Relaxed structures: V5Au

In V5Au, one Au atom in 4 was replaced by Pd or Ag. All runs used one cell of 24 atoms, in which the atoms and the lattice relaxed.

V5Au (started in Cmmm), relaxed in r2SCAN+SOC:
{"group": "C2/m", "cell": {"a": 4.401, "b": 12.254, "c": 3.068, "beta": 90.01}, "sites": [["Au", "2d", 0, 0.5, 0.5], ["V", "2a", 0, 0, 0], ["V", "4g", 0, 0.3194, 0], ["V", "4h", 0, 0.1639, 0.5]]}

V5Au (Cmmm), relaxed in HSE06:
{"group": "Cmmm", "cell": {"a": 4.445, "b": 12.128, "c": 3.041}, "sites": [["Au", "2c", 0, 0.5, 0.5], ["V", "2a", 0, 0, 0], ["V", "4i", 0, 0.3162, 0], ["V", "4j", 0, 0.1644, 0.5]]}

V5Au (started in Cmmm), relaxed in HISS:
{"group": "C2/m", "cell": {"a": 4.448, "b": 12.052, "c": 3.027, "beta": 90.02}, "sites": [["Au", "2d", 0, 0.5, 0.5], ["V", "2a", 0, 0, 0], ["V", "4g", 0, 0.3153, 0], ["V", "4h", 0, 0.1641, 0.5]]}

Pd substituting for Au in V5Au (Cmmm), 1 in 4, relaxed in r2SCAN:
{"group": "C2/m", "cell": {"a": 7.522, "b": 12.266, "c": 7.522, "beta": 108.32}, "sites": [["Au", "2d", 0, 0.5, 0.5], ["Au", "4i", 0.2489, 0, 0.7512], ["Pd", "2a", 0, 0, 0], ["V", "4g", 0, 0.3364, 0], ["V", "4h", 0, 0.1633, 0.5], ["V", "4i", 0.1251, 0, 0.3714], ["V", "4i", 0.1287, 0.5, 0.8748], ["V", "8j", 0.1225, 0.1795, 0.8774], ["V", "8j", 0.1254, 0.3193, 0.3747], ["V", "8j", 0.2489, 0.3354, 0.7498]]}

Pd substituting for Au in V5Au (Cmmm), 1 in 4, relaxed in PBEsol:
{"group": "C2/m", "cell": {"a": 7.465, "b": 12.216, "c": 7.464, "beta": 108.57}, "sites": [["Au", "2d", 0, 0.5, 0.5], ["Au", "4i", 0.2488, 0, 0.7512], ["Pd", "2a", 0, 0, 0], ["V", "4g", 0, 0.3366, 0], ["V", "4h", 0, 0.1631, 0.5], ["V", "4i", 0.1251, 0, 0.3713], ["V", "4i", 0.1287, 0.5, 0.8749], ["V", "8j", 0.1226, 0.1794, 0.8773], ["V", "8j", 0.1253, 0.3195, 0.3748], ["V", "8j", 0.249, 0.3356, 0.7499]]}

Pd substituting for Au in V5Au (Cmmm), 1 in 4, relaxed in r2SCAN+SOC:
{"group": "C2/m", "cell": {"a": 7.521, "b": 12.259, "c": 7.519, "beta": 108.48}, "sites": [["Au", "2d", 0, 0.5, 0.5], ["Au", "4i", 0.2481, 0, 0.7519], ["Pd", "2a", 0, 0, 0], ["V", "4g", 0, 0.3366, 0], ["V", "4h", 0, 0.1633, 0.5], ["V", "4i", 0.1254, 0, 0.3719], ["V", "4i", 0.1281, 0.5, 0.8745], ["V", "8j", 0.1224, 0.1793, 0.8775], ["V", "8j", 0.1255, 0.3199, 0.3746], ["V", "8j", 0.2487, 0.3354, 0.7496]]}

Pd substituting for Au in V5Au (Cmmm), 1 in 4, relaxed in HSE06:
{"group": "C2/m", "cell": {"a": 7.498, "b": 12.137, "c": 7.496, "beta": 107.43}, "sites": [["Au", "2d", 0, 0.5, 0.5], ["Au", "4i", 0.2495, 0, 0.7506], ["Pd", "2a", 0, 0, 0], ["V", "4g", 0, 0.336, 0], ["V", "4h", 0, 0.1637, 0.5], ["V", "4i", 0.1251, 0, 0.3713], ["V", "4i", 0.1287, 0.5, 0.8747], ["V", "8j", 0.1225, 0.1819, 0.8774], ["V", "8j", 0.1254, 0.3166, 0.3748], ["V", "8j", 0.249, 0.3354, 0.75]]}

Ag substituting for Au in V5Au (Cmmm), 1 in 4, relaxed in r2SCAN:
{"group": "C2/m", "cell": {"a": 7.548, "b": 12.268, "c": 7.55, "beta": 108.24}, "sites": [["Ag", "2a", 0, 0, 0], ["Au", "2d", 0, 0.5, 0.5], ["Au", "4i", 0.2467, 0, 0.7532], ["V", "4g", 0, 0.3366, 0], ["V", "4h", 0, 0.1641, 0.5], ["V", "4i", 0.1239, 0.5, 0.8738], ["V", "4i", 0.1261, 0, 0.3762], ["V", "8j", 0.1241, 0.1823, 0.8755], ["V", "8j", 0.1253, 0.3192, 0.375], ["V", "8j", 0.2494, 0.3356, 0.7493]]}

Ag substituting for Au in V5Au (Cmmm), 1 in 4, relaxed in PBEsol:
{"group": "C2/m", "cell": {"a": 7.49, "b": 12.217, "c": 7.491, "beta": 108.53}, "sites": [["Ag", "2a", 0, 0, 0], ["Au", "2d", 0, 0.5, 0.5], ["Au", "4i", 0.2468, 0, 0.7531], ["V", "4g", 0, 0.3368, 0], ["V", "4h", 0, 0.1638, 0.5], ["V", "4i", 0.1239, 0.5, 0.8738], ["V", "4i", 0.1261, 0, 0.3762], ["V", "8j", 0.1241, 0.1819, 0.8756], ["V", "8j", 0.1252, 0.3194, 0.3751], ["V", "8j", 0.2495, 0.3359, 0.7494]]}

Ag substituting for Au in V5Au (Cmmm), 1 in 4, relaxed in r2SCAN+SOC:
{"group": "C2/m", "cell": {"a": 7.545, "b": 12.263, "c": 7.544, "beta": 108.37}, "sites": [["Ag", "2a", 0, 0, 0], ["Au", "2d", 0, 0.5, 0.5], ["Au", "4i", 0.2461, 0, 0.7537], ["V", "4g", 0, 0.3367, 0], ["V", "4h", 0, 0.164, 0.5], ["V", "4i", 0.1235, 0.5, 0.8735], ["V", "4i", 0.1264, 0, 0.3765], ["V", "8j", 0.1241, 0.182, 0.8755], ["V", "8j", 0.1254, 0.3197, 0.375], ["V", "8j", 0.2493, 0.3357, 0.749]]}

Ag substituting for Au in V5Au (Cmmm), 1 in 4, relaxed in HSE06:
{"group": "C2/m", "cell": {"a": 7.528, "b": 12.134, "c": 7.53, "beta": 107.34}, "sites": [["Ag", "2a", 0, 0, 0], ["Au", "2d", 0, 0.5, 0.5], ["Au", "4i", 0.2481, 0, 0.7519], ["V", "4g", 0, 0.3363, 0], ["V", "4h", 0, 0.1645, 0.5], ["V", "4i", 0.1241, 0.5, 0.8741], ["V", "4i", 0.1258, 0, 0.3759], ["V", "8j", 0.1243, 0.1849, 0.8754], ["V", "8j", 0.1253, 0.3164, 0.375], ["V", "8j", 0.2492, 0.3351, 0.7491]]}

Ag substituting for Au in V5Au (Cmmm), 1 in 4, relaxed in HISS:
{"group": "C2/m", "cell": {"a": 7.511, "b": 12.052, "c": 7.516, "beta": 107.12}, "sites": [["Ag", "2a", 0, 0, 0], ["Au", "2d", 0, 0.5, 0.5], ["Au", "4i", 0.2472, 0, 0.7532], ["V", "4g", 0, 0.337, 0], ["V", "4h", 0, 0.1643, 0.5], ["V", "4i", 0.124, 0.5, 0.8738], ["V", "4i", 0.1257, 0, 0.3762], ["V", "8j", 0.124, 0.1858, 0.8759], ["V", "8j", 0.1256, 0.3159, 0.3746], ["V", "8j", 0.2486, 0.3354, 0.7482]]}
